Relaxed structures: SnPtS4

In SnPtS4, every Sn atom was replaced by Ti or Zr. Each began in the structure of SnPtS4, and the atoms and the lattice relaxed within its symmetry.

TiPtS4 (P3m1), held on the lattice of SnPtS4, relaxed in PBE+D3(BJ) (VASP) (doubtful):
{"group": "P3m1", "cell": {"a": 3.606, "c": 10.918}, "sites": [["Pt", "1c", "2/3", "1/3", 0.6255], ["S", "1a", 0, 0, 0.7353], ["S", "1b", "1/3", "2/3", 0.0027], ["S", "1b", "1/3", "2/3", 0.5153], ["S", "1c", "2/3", "1/3", 0.2464], ["Ti", "1a", 0, 0, 0.1249]]}
